Magnetic moments of Pd3V2Sb4 (P63/mmc)

The starting structure is that of Cu3V2Sb4 (P63/mmc), with Cu replaced by Pd.

Method
VASP relaxed the atoms and the lattice in PBE, with PBE PAW potentials (V_pv, Pd, Sb), a 520 eV cutoff, Gaussian smearing of 0.1 eV and 4×4×5 k-points along the computed cell's own vectors. The spins are collinear and spin–orbit coupling is left out, so no moment has an orbital part. An atom's moment is the part within a sphere round it, so the atoms' moments needn't add up to the cell's. In a test, such moments on V to Ni lay typically 0.2 to 0.4 μB from measured ordered moments. In a test, a search of spin orders like the one below ended with antiparallel spins for three in four known antiferromagnets, and with parallel ones for seven in eight ferromagnets.

Computing times, on virtual CPUs of a shared Intel Xeon server
Method | k-points | Work | Runs | Total CPU time
PBE (VASP) | 4×4×5 | 1 cell of 18 atoms, relaxed | 3 | 78 min
A total includes any relaxation, mostly from another method's geometry, and further runs for band edges, spin states, other properties or references, whose cells and meshes can differ.

The PBE formation energy is against the pure elements, each relaxed by the same method, and has no fitted corrections. In a test on known compounds, such values lay typically 0.05 eV per atom from measured enthalpies, and over 0.18 in one case of ten. It doesn't show whether the crystal is stable against other compounds.

Results
Property | Method and value
Net spin moment of the 18-atom cell | PBE gives 1.27 μB
Formation energy | PBE gives −0.303 eV/atom
Volume | PBE gives 19.66 Å³ per atom

In PBE the state given has parallel spins, and no gap or one of under 0.1 eV. Its spins started with sizes of 2.5 μB on V. The crystal was first relaxed from a start with parallel spins, and one other pattern of signs was then tried at that geometry. The first state is the one given. The other had no atom with a moment of 0.1 μB or more, with a net moment of 0.00 μB for this cell, and lay 8 meV per atom of V above it. So small a difference leaves the true order open. The relaxation kept the symmetry of the atoms and their starting spins. Any distortions of under 0.02 Å were then averaged out.

Structure
The crystal is hexagonal (P63/mmc). Its 18-atom cell in JSON:
{"lattice_angstrom": [[8.6351, 0.0, 0.0], [-4.3176, 7.4782, 0.0], [0.0, 0.0, 5.4792]], "species": ["V", "V", "V", "V", "Pd", "Pd", "Pd", "Pd", "Pd", "Pd", "Sb", "Sb", "Sb", "Sb", "Sb", "Sb", "Sb", "Sb"], "fractional": [[0.3333, 0.6667, 0.25], [0.6667, 0.3333, 0.75], [0.0, 0.0, 0.5], [0.0, 0.0, 0.0], [0.5, 0.5, 0.5], [0.5, 0.0, 0.5], [0.0, 0.5, 0.5], [0.5, 0.5, 0.0], [0.5, 0.0, 0.0], [0.0, 0.5, 0.0], [0.157, 0.843, 0.25], [0.157, 0.3141, 0.25], [0.6859, 0.843, 0.25], [0.843, 0.157, 0.75], [0.843, 0.6859, 0.75], [0.3141, 0.157, 0.75], [0.3333, 0.6667, 0.75], [0.6667, 0.3333, 0.25]]}

Spin moments in μB, in the same order of atoms:
PBE: 0.73 0.73 −0.13 −0.13 0.00 0.00 0.00 0.00 0.00 0.00 −0.01 −0.01 −0.01 −0.01 −0.01 −0.01 −0.03 −0.03